Relaxed structures: Ga2Al3As4Sb

In Ga2Al3As4Sb, one Al atom in 12 (site 1 of 3) was replaced by Si or Zn. All runs used one cell of 40 atoms, in which the atoms and the lattice relaxed.

Si substituting for Al (site 1 of 3) in Ga2Al3As4Sb (R3m), 1 in 12, relaxed in PBEsol:
{"group": "R3m", "cell": {"a": 8.165, "c": 49.597}, "sites": [["Al", "3a", 0, 0, 0.2025], ["Al", "3a", 0, 0, 0.397], ["Al", "9b", 0.0013, 0.5007, 0.3961], ["Al", "9b", 0.1672, 0.3344, 0.5347], ["Al", "9b", 0.169, 0.3381, 0.3318], ["As", "3a", 0, 0, 0.0463], ["As", "3a", 0, 0, 0.2524], ["As", "3a", 0, 0, 0.649], ["As", "3a", 0, 0, 0.8521], ["As", "9b", 0.0009, 0.5005, 0.0478], ["As", "9b", 0.0011, 0.5005, 0.853], ["As", "9b", 0.005, 0.5025, 0.6497], ["As", "9b", 0.1667, 0.3333, 0.5842], ["Ga", "3a", 0, 0, 0.5994], ["Ga", "3a", 0, 0, 0.8026], ["Ga", "9b", 0.0008, 0.5004, 0.8037], ["Ga", "9b", 0.0035, 0.5018, 0.5997], ["Sb", "3a", 0, 0, 0.4504], ["Sb", "9b", 0.1679, 0.3358, 0.7828], ["Si", "3a", 0, 0, 0.9979]]}

Zn substituting for Al (site 1 of 3) in Ga2Al3As4Sb (R3m), 1 in 12, relaxed in PBEsol:
{"group": "R3m", "cell": {"a": 8.114, "c": 50.137}, "sites": [["Al", "3a", 0, 0, 0.6047], ["Al", "3a", 0, 0, 0.798], ["Al", "9b", 0.0028, 0.5014, 0.6044], ["Al", "9b", 0.1669, 0.3339, 0.1309], ["Al", "9b", 0.169, 0.338, 0.3362], ["As", "3a", 0, 0, 0.1466], ["As", "3a", 0, 0, 0.3505], ["As", "3a", 0, 0, 0.7494], ["As", "3a", 0, 0, 0.9531], ["As", "9b", 0.0004, 0.5002, 0.7488], ["As", "9b", 0.0005, 0.5003, 0.1472], ["As", "9b", 0.0007, 0.5004, 0.9531], ["As", "9b", 0.1686, 0.3372, 0.684], ["Ga", "3a", 0, 0, 0.195], ["Ga", "3a", 0, 0, 0.3994], ["Ga", "9b", 0.0019, 0.5009, 0.3991], ["Ga", "9b", 0.1667, 0.3333, 0.529], ["Sb", "3a", 0, 0, 0.551], ["Sb", "9b", 0.1675, 0.335, 0.8841], ["Zn", "3a", 0, 0, 0.0021]]}
